Relaxed structures: ScHfZr3AlN2

In ScHfZr3AlN2, every Sc atom was replaced by Y or In. Each began in the structure of ScHfZr3AlN2, and the atoms and the lattice relaxed within its symmetry.

YHfZr3AlN2 (P3m1), held on the lattice of ScHfZr3AlN2, relaxed in PBEsol (VASP):
{"group": "P3m1", "cell": {"a": 3.226, "c": 14.917}, "sites": [["Al", "1a", 0, 0, 0.4984], ["Hf", "1b", "1/3", "2/3", 0.35], ["N", "1c", "2/3", "1/3", 0.2711], ["N", "1c", "2/3", "1/3", 0.7316], ["Y", "1b", "1/3", "2/3", 0.0003], ["Zr", "1a", 0, 0, 0.1849], ["Zr", "1a", 0, 0, 0.8154], ["Zr", "1b", "1/3", "2/3", 0.6484]]}
